Relaxed structures: Te2SeO7

Sheets with different numbers of (010) layers were taken from layered Te2SeO7, stacked as in the bulk. Indices refer to the conventional cell of the ordered crystal (Pmn21). Each sheet stands free in vacuum, and its atoms and in-plane lattice relaxed.

Te2SeO7 (Pmn21), relaxed in rVV10:
{"group": "Pmn2_1", "cell": {"a": 8.831, "b": 7.365, "c": 4.804}, "sites": [["O", "2a", 0, 0.3132, 0.4482], ["O", "2a", 0, 0.6842, 0.3115], ["O", "2a", 0, 0.8989, 0.8654], ["O", "4b", 0.1584, 0.5544, 0.7623], ["O", "4b", 0.2225, 0.0894, 0.1322], ["Se", "2a", 0, 0.5265, 0.5661], ["Te", "4b", 0.2048, 0.8266, 0.9914]]}

A sheet of Te2SeO7 (Pmn21), 1 layer, relaxed in r2SCAN+D3(BJ):
20
Lattice="4.758 0 0 0 8.4391 0 0 0 23.1164" pbc="T T F"
O 1.905 0 6.79
Se 2.61 0 8.209
O 3.551 1.356 8.487
O 3.551 7.083 8.487
O 1.482 0 9.488
Te 0.015 1.72 10.287
Te 0.015 6.719 10.287
O 4.08 0 10.829
O 3.202 2.533 11
O 3.202 5.906 11
O 0.823 1.687 12.116
O 0.823 6.752 12.116
O 1.701 4.22 12.287
Te 2.394 2.499 12.83
Te 2.394 5.94 12.83
O 3.861 4.22 13.629
O 1.172 2.863 14.63
O 1.172 5.576 14.63
Se 0.231 4.22 14.907
O 4.284 4.22 16.326

A sheet of Te2SeO7 (Pmn21), 1 layer, relaxed in rVV10:
20
Lattice="4.78 0 0 0 8.6997 0 0 0 23.1164" pbc="T T F"
O 1.903 0 6.678
Se 2.636 0 8.118
O 3.595 1.394 8.395
O 3.595 7.306 8.395
O 1.496 0 9.448
Te 0.02 1.747 10.269
Te 0.02 6.952 10.269
O 4.078 0 10.847
O 3.19 2.602 10.95
O 3.19 6.098 10.95
O 0.8 1.748 12.167
O 0.8 6.952 12.167
O 1.688 4.35 12.27
Te 2.41 2.603 12.847
Te 2.41 6.097 12.847
O 3.886 4.35 13.668
O 1.205 2.956 14.721
O 1.205 5.743 14.721
Se 0.246 4.35 14.998
O 4.293 4.35 16.438

A sheet of Te2SeO7 (Pmn21), 2 layers, relaxed in r2SCAN+D3(BJ):
40
Lattice="4.7774 0 0 0 8.5092 0 0 0 30.4811" pbc="T T F"
O 1.903 0 6.748
Se 2.607 0 8.168
O 3.562 1.351 8.437
O 3.562 7.158 8.437
O 1.489 0 9.449
Te 4.76 1.727 10.236
Te 4.76 6.782 10.236
O 4.105 0 10.799
O 3.165 2.514 10.922
O 3.165 5.996 10.922
O 0.769 1.765 12.083
O 0.769 6.744 12.083
O 1.724 4.255 12.287
Te 2.379 2.495 12.771
Te 2.379 6.014 12.771
O 3.881 4.255 13.748
O 2.102 0 14.07
O 1.216 2.889 14.672
O 1.216 5.62 14.672
Se 0.296 4.255 14.896
Se 2.684 0 15.585
O 3.605 1.365 15.809
O 3.605 7.144 15.809
O 4.491 4.255 16.411
O 1.492 0 16.733
Te 4.768 1.76 17.71
Te 4.768 6.75 17.71
O 4.113 0 18.194
O 3.158 2.49 18.398
O 3.158 6.02 18.398
O 0.777 1.741 19.559
O 0.777 6.768 19.559
O 1.717 4.255 19.682
Te 2.371 2.527 20.245
Te 2.371 5.982 20.245
O 3.878 4.255 21.032
O 1.173 2.904 22.045
O 1.173 5.605 22.045
Se 0.219 4.255 22.313
O 4.292 4.255 23.733

A sheet of Te2SeO7 (Pmn21), 2 layers, relaxed in rVV10:
40
Lattice="4.7986 0 0 0 8.7015 0 0 0 30.4811" pbc="T T F"
O 1.898 0 6.61
Se 2.628 0 8.052
O 3.6 1.389 8.321
O 3.6 7.313 8.321
O 1.495 0 9.381
Te 4.782 1.753 10.194
Te 4.782 6.948 10.194
O 4.098 0 10.787
O 3.141 2.562 10.857
O 3.141 6.14 10.857
O 0.729 1.824 12.11
O 0.729 6.878 12.11
O 1.71 4.351 12.28
Te 2.394 2.555 12.775
Te 2.394 6.147 12.775
O 3.894 4.351 13.819
O 2.166 0 13.935
O 1.26 2.945 14.761
O 1.26 5.756 14.761
Se 0.329 4.351 14.977
Se 2.728 0 15.504
O 3.659 1.406 15.72
O 3.659 7.296 15.72
O 4.565 4.351 16.546
O 1.495 0 16.662
Te 4.794 1.796 17.706
Te 4.794 6.906 17.706
O 4.109 0 18.201
O 3.128 2.527 18.371
O 3.128 6.175 18.371
O 0.742 1.789 19.624
O 0.742 6.912 19.624
O 1.699 4.351 19.694
Te 2.383 2.598 20.287
Te 2.383 6.104 20.287
O 3.894 4.351 21.1
O 1.201 2.962 22.161
O 1.201 5.74 22.161
Se 0.229 4.351 22.429
O 4.297 4.351 23.871
